Orthorhombic SnNiBO4 from first principles

The starting structure is that of PbBiBO4 (Cmce), with Bi replaced by Ni, and Pb replaced by Sn.

VASP relaxed the atoms and the lattice in PBE+U, with PBE PAW potentials (B, O, Ni_pv, Sn_d), a 520 eV cutoff, Gaussian smearing of 0.05 eV, U = 6.2 eV on Ni d and 3×3×4 k-points along the computed cell's own vectors. r2SCAN was run once at that geometry, with no U, from the same starting spins. The spins are collinear and spin–orbit coupling is left out, so no moment has an orbital part. An atom's moment is the part within a sphere round it, so the atoms' moments needn't add up to the cell's. In a test, such moments on V to Ni lay typically 0.2 to 0.4 μB from measured ordered moments. In a test, a search of spin orders like the one below ended with antiparallel spins for three in four known antiferromagnets, and with parallel ones for seven in eight ferromagnets.

Computing times, on virtual CPUs of a shared server
Method | k-points | Work | Runs | Total CPU time
PBE+U (VASP) | 3×3×4 | 1 cell of 28 atoms, relaxed | 12 | 5.6 h
r2SCAN (VASP) | 3×3×4 | 1 cell of 28 atoms, fixed geometry | 1 | 42 min
A total includes any relaxation, mostly from another method's geometry, and further runs for band edges, spin states, other properties or references, whose cells and meshes can differ.

The PBE+U formation energy is against the pure elements, each relaxed by the same method but with no U on Ni. It includes the fitted corrections of Wang et al. (2021) that the Materials Project uses: −0.687 eV for each O and −2.541 eV for each Ni. In a test on known compounds, such values lay typically 0.05 eV per atom from measured enthalpies, and over 0.18 in one case of ten. It doesn't show whether the crystal is stable against other compounds.

The crystal is orthorhombic (Cmce). Its 28-atom cell in fractional coordinates:
a, b, c = 7.145, 7.145, 6.466 Å; α, β, γ = 90°, 90°, 77.7°
B 0.0217 0.4783 0.25
B 0.4783 0.0217 0.75
B 0.9783 0.5217 0.75
B 0.5217 0.9783 0.25
O 0.8466 0.4569 0.3323
O 0.4569 0.8466 0.6677
O 0.9569 0.3466 0.8323
O 0.3466 0.9569 0.1677
O 0.1534 0.5431 0.6677
O 0.5431 0.1534 0.3323
O 0.0431 0.6534 0.1677
O 0.6534 0.0431 0.8323
O 0.6224 0.3776 0.6199
O 0.3776 0.6224 0.3801
O 0.8776 0.1224 0.1199
O 0.1224 0.8776 0.8801
O 0.1731 0.3269 0.25
O 0.3269 0.1731 0.75
O 0.8269 0.6731 0.75
O 0.6731 0.8269 0.25
Ni 0.647 0.647 0.5
Ni 0.147 0.147 0
Ni 0.353 0.353 0.5
Ni 0.853 0.853 0
Sn 0.824 0.176 0.4292
Sn 0.176 0.824 0.5708
Sn 0.676 0.324 0.9292
Sn 0.324 0.676 0.0708

Spin moments in μB, in the same order of atoms:
PBE+U: 0.00 0.00 0.00 0.00 0.02 0.02 0.02 0.02 −0.02 −0.02 −0.02 −0.02 0.00 0.00 0.00 0.00 0.00 0.00 0.00 0.00 1.80 1.80 −1.80 −1.80 0.00 0.00 0.00 0.00
r2SCAN: 0.00 0.00 0.00 0.00 0.04 0.04 0.04 0.04 −0.04 −0.04 −0.04 −0.04 0.00 0.00 0.00 0.00 0.00 0.00 0.00 0.00 1.69 1.69 −1.69 −1.69 0.00 0.00 0.00 0.00

Net spin moment of the 28-atom cell: PBE+U gives 0.00 μB, r2SCAN gives 0.00 μB
Formation energy: PBE+U gives −1.930 eV/atom
Volume: PBE+U gives 11.52 Å³ per atom

In PBE+U the state given has antiparallel spins that cancel, and a gap at the computed k-points. Its spins started with sizes of 3 μB on Ni. The crystal was first relaxed from a start with parallel spins, and two other patterns of signs were then tried at that geometry. The lower lay 11 meV per atom of Ni below the first state, so it was relaxed in its turn and is the one given. The first had parallel spins, with a net moment of 8.00 μB for this cell. An order that wasn't tried may lie lower. The relaxation kept the symmetry of the atoms and their starting spins. Any distortions of under 0.02 Å were then averaged out.